Relaxed structures: WMo3N4

Shear strain was applied to WMo3N4 between [11-20] and [1-100]. The strain is the decrease of the right angle between them, in hundredths of a radian. Only the atoms relaxed in the strained cells.

WMo3N4 (P-6m2), +1.2% shear strain between [11-20] and [1-100], relaxed in PBEsol (VASP):
{"group": "Pm", "cell": {"a": 2.823, "b": 11.345, "c": 2.837, "beta": 119.48}, "sites": [["Mo", "1b", 0, 0.5, 0.0013], ["Mo", "2c", 0, 0.2521, 0], ["N", "2c", 0.3333, 0.1193, 0.6644], ["N", "2c", "2/3", 0.3787, 0.3355], ["W", "1a", 0, 0, 0.9989]]}

WMo3N4 (P-6m2), +2.4% shear strain between [11-20] and [1-100], relaxed in PBEsol (VASP):
{"group": "Pm", "cell": {"a": 2.808, "b": 11.345, "c": 2.838, "beta": 118.97}, "sites": [["Mo", "1b", 0.0002, 0.5, 0.0026], ["Mo", "2c", 0.0001, 0.2521, 0], ["N", "2c", 0.3333, 0.1193, 0.6621], ["N", "2c", "2/3", 0.3788, 0.3377], ["W", "1a", 0.9999, 0, 0.9978]]}

WMo3N4 (P-6m2), +3.6% shear strain between [11-20] and [1-100], relaxed in PBEsol (VASP):
{"group": "Pm", "cell": {"a": 2.793, "b": 11.345, "c": 2.838, "beta": 118.44}, "sites": [["Mo", "1b", 0.0003, 0.5, 0.0039], ["Mo", "2c", 0.0001, 0.2521, 0.9999], ["N", "2c", 0.3332, 0.1193, 0.6598], ["N", "2c", 0.6666, 0.3788, 0.34], ["W", "1a", 0.9997, 0, 0.9966]]}
